Gd3Cu8Ga4 (P63mc)

The starting structure is that of Ca3Cu8Sn4 (P63mc), with Ca replaced by Gd, and Sn replaced by Ga.

VASP relaxed the atoms and the lattice in PBE+U, with PBE PAW potentials (Cu, Ga_d, Gd), a 520 eV cutoff, Gaussian smearing of 0.1 eV, U = 6 eV on Gd f and 4×4×4 k-points along the computed cell's own vectors. The spins are collinear and spin–orbit coupling is left out, so no moment has an orbital part. An atom's moment is the part within a sphere round it, so the atoms' moments needn't add up to the cell's. In a test, a search of spin orders like the one below ended with antiparallel spins for three in four known antiferromagnets, and with parallel ones for seven in eight ferromagnets.

Computing times, on virtual CPUs of a shared Intel Xeon server
Method | k-points | Work | Runs | Total CPU time
PBE+U (VASP) | 4×4×4 | 1 cell of 30 atoms, relaxed | 6 | 62 h
A total includes any relaxation, mostly from another method's geometry, and further runs for band edges, spin states, other properties or references, whose cells and meshes can differ.

The PBE+U formation energy is against the pure elements, each relaxed by the same method, and has no fitted corrections. In a test on known compounds, such values lay typically 0.05 eV per atom from measured enthalpies, and over 0.18 in one case of ten. It doesn't show whether the crystal is stable against other compounds.

The crystal is hexagonal (P63mc). Its 30-atom cell in JSON:
{"lattice_angstrom": [[8.8378, 0.0, 0.0], [-4.4189, 7.6538, 0.0], [0.0, 0.0, 7.3905]], "species": ["Cu", "Cu", "Cu", "Cu", "Cu", "Cu", "Cu", "Cu", "Cu", "Cu", "Cu", "Cu", "Cu", "Cu", "Cu", "Cu", "Ga", "Ga", "Ga", "Ga", "Ga", "Ga", "Ga", "Ga", "Gd", "Gd", "Gd", "Gd", "Gd", "Gd"], "fractional": [[0.8933, 0.1067, 0.9761], [0.0, 0.0, 0.225], [0.831, 0.169, 0.6634], [0.7865, 0.8933, 0.4761], [0.169, 0.3379, 0.1634], [0.831, 0.6621, 0.6634], [0.1067, 0.8933, 0.4761], [0.3379, 0.169, 0.6634], [0.0, 0.0, 0.725], [0.6667, 0.3333, 0.32], [0.6621, 0.831, 0.1634], [0.1067, 0.2135, 0.4761], [0.2135, 0.1067, 0.9761], [0.8933, 0.7865, 0.9761], [0.169, 0.831, 0.1634], [0.3333, 0.6667, 0.82], [0.6667, 0.3333, 0.6831], [0.3357, 0.1679, 0.293], [0.8321, 0.1679, 0.293], [0.1679, 0.8321, 0.793], [0.6643, 0.8321, 0.793], [0.3333, 0.6667, 0.1831], [0.8321, 0.6643, 0.293], [0.1679, 0.3357, 0.793], [0.525, 0.0501, 0.9941], [0.475, 0.525, 0.4941], [0.0501, 0.525, 0.4941], [0.525, 0.475, 0.9941], [0.9499, 0.475, 0.9941], [0.475, 0.9499, 0.4941]]}

Spin moments in μB, in the same order of atoms:
PBE+U: 0.01 0.02 0.00 0.01 0.00 0.00 0.01 0.00 0.02 0.00 0.00 0.01 0.01 0.01 0.00 0.00 0.00 0.00 0.00 0.00 0.00 0.00 0.00 0.00 6.99 6.99 6.99 6.99 6.99 6.99

Property | Method and value
Net spin moment of the 30-atom cell | PBE+U gives 44.95 μB
Formation energy | PBE+U gives −0.334 eV/atom
Volume | PBE+U gives 16.66 Å³ per atom

In PBE+U the state given has parallel spins, and no gap or one of under 0.1 eV. Its spins started with sizes of 7 μB on Gd. The crystal was first relaxed from a start with parallel spins, and two other patterns of signs were then tried at that geometry. The first state is the one given. The nearest other had antiparallel spins that don't cancel, with a net moment of 30.20 μB for this cell, and lay 10 meV per atom of Gd above it. An order that wasn't tried may lie lower. The relaxation kept the symmetry of the atoms and their starting spins. Any distortions of under 0.02 Å were then averaged out.